Relaxed structures: Ta2RuPt

Films of Ta2RuPt with (100) faces were cut to different thicknesses. Each has the bulk's composition, and bare surfaces. Indices refer to the conventional cell of the ordered crystal (I4/mmm). On the tetragonal axes of the simpler crystal in which Ru and Pt aren't told apart, (100) is of the type {110}. The in-plane lattice was held at the bulk's, and all atoms relaxed.

Ta2RuPt (I4/mmm), relaxed in r2SCAN+D3(BJ)-ATM+SOC:
{"group": "I4/mmm", "cell": {"a": 4.058, "c": 7.682}, "sites": [["Pt", "2b", 0, 0, 0.5], ["Ru", "2a", 0, 0, 0], ["Ta", "4d", 0, 0.5, 0.25]]}

The (100) surface of Ta2RuPt (I4/mmm), 4.0 Å film, relaxed in r2SCAN:
8
Lattice="4.0672 0 0 0 7.7 0 0 0 15.0201" pbc="T T F"
Pt 2.034 0 6.336
Ta 0 2.096 6.524
Ta 0 5.604 6.524
Ru 2.034 3.85 6.91
Ru 0 0 8.11
Ta 2.034 1.754 8.496
Ta 2.034 5.946 8.496
Pt 0 3.85 8.684

The (100) surface of Ta2RuPt (I4/mmm), 4.0 Å film, relaxed in PBEsol:
8
Lattice="4.0401 0 0 0 7.6826 0 0 0 15.0201" pbc="T T F"
Pt 2.02 0 6.371
Ta 0 2.074 6.532
Ta 0 5.609 6.532
Ru 2.02 3.841 6.885
Ru 0 0 8.135
Ta 2.02 1.767 8.488
Ta 2.02 5.915 8.488
Pt 0 3.841 8.649

The (100) surface of Ta2RuPt (I4/mmm), 4.0 Å film, relaxed in r2SCAN+D3(BJ)-ATM+SOC:
8
Lattice="4.058 0 0 0 7.6819 0 0 0 15.0201" pbc="T T F"
Pt 2.029 0 6.475
Ta 0 1.729 6.523
Ta 0 5.953 6.523
Ru 2.029 3.841 6.758
Ru 0 0 8.262
Ta 2.029 2.112 8.497
Pt 0 3.841 8.546
Ta 2.029 5.57 8.497

The (100) surface of Ta2RuPt (I4/mmm), 6.1 Å film, relaxed in r2SCAN:
12
Lattice="4.0672 0 0 0 7.7 0 0 0 17.0401" pbc="T T F"
Ru 2.034 3.85 6.538
Pt 2.034 0 6.574
Ta 0 1.962 6.563
Ta 0 5.738 6.563
Ru 0 0 8.52
Ta 2.034 1.943 8.52
Pt 0 3.85 8.52
Ta 2.034 5.757 8.52
Pt 2.034 0 10.466
Ta 0 1.962 10.478
Ru 2.034 3.85 10.502
Ta 0 5.738 10.478

The (100) surface of Ta2RuPt (I4/mmm), 6.1 Å film, relaxed in PBEsol:
12
Lattice="4.0401 0 0 0 7.6826 0 0 0 17.0401" pbc="T T F"
Pt 2.02 0 6.586
Ta 0 1.963 6.565
Ru 2.02 3.841 6.558
Ta 0 5.72 6.565
Ru 0 0 8.52
Ta 2.02 1.933 8.52
Pt 0 3.841 8.52
Ta 2.02 5.75 8.52
Pt 2.02 0 10.455
Ta 0 1.963 10.475
Ru 2.02 3.841 10.482
Ta 0 5.72 10.475

The (100) surface of Ta2RuPt (I4/mmm), 6.1 Å film, relaxed in r2SCAN+D3(BJ)-ATM+SOC:
12
Lattice="4.058 0 0 0 7.6819 0 0 0 17.0401" pbc="T T F"
Ru 2.029 3.841 6.536
Pt 2.029 0 6.579
Ta 0 1.954 6.553
Ta 0 5.728 6.553
Ru 0 0 8.52
Ta 2.029 1.941 8.52
Pt 0 3.841 8.52
Ta 2.029 5.741 8.52
Pt 2.029 0 10.461
Ta 0 1.954 10.487
Ru 2.029 3.841 10.504
Ta 0 5.728 10.487

The (100) surface of Ta2RuPt (I4/mmm), 8.1 Å film, relaxed in r2SCAN:
16
Lattice="4.0672 0 0 0 7.7 0 0 0 19.0602" pbc="T T F"
Pt 2.034 0 6.531
Ta 0 2.113 6.467
Ta 0 5.587 6.467
Ru 2.034 3.85 6.623
Ru 0 0 8.439
Ta 2.034 1.903 8.507
Ta 2.034 5.797 8.507
Pt 0 3.85 8.595
Pt 2.034 0 10.465
Ta 0 1.947 10.553
Ru 2.034 3.85 10.621
Ta 0 5.753 10.553
Ru 0 0 12.437
Pt 0 3.85 12.529
Ta 2.034 1.737 12.593
Ta 2.034 5.963 12.593

The (100) surface of Ta2RuPt (I4/mmm), 8.1 Å film, relaxed in PBEsol:
16
Lattice="4.0401 0 0 0 7.6826 0 0 0 19.0602" pbc="T T F"
Ta 0 2.065 6.512
Ta 0 5.618 6.512
Pt 2.02 0 6.558
Ru 2.02 3.841 6.623
Ru 0 0 8.453
Ta 2.02 1.907 8.521
Ta 2.02 5.775 8.521
Pt 0 3.841 8.592
Pt 2.02 0 10.468
Ta 0 1.934 10.539
Ta 0 5.749 10.539
Ru 2.02 3.841 10.607
Ru 0 0 12.437
Ta 2.02 1.777 12.548
Pt 0 3.841 12.503
Ta 2.02 5.906 12.548

The (100) surface of Ta2RuPt (I4/mmm), 8.1 Å film, relaxed in r2SCAN+D3(BJ)-ATM+SOC:
16
Lattice="4.058 0 0 0 7.6819 0 0 0 19.0602" pbc="T T F"
Pt 2.029 0 6.542
Ta 0 2.064 6.471
Ta 0 5.617 6.471
Ru 2.029 3.841 6.618
Ru 0 0 8.455
Ta 2.029 1.903 8.512
Ta 2.029 5.779 8.512
Pt 0 3.841 8.582
Pt 2.029 0 10.478
Ta 0 1.938 10.548
Ta 0 5.744 10.548
Ru 2.029 3.841 10.606
Ru 0 0 12.442
Pt 0 3.841 12.518
Ta 2.029 1.776 12.589
Ta 2.029 5.905 12.589
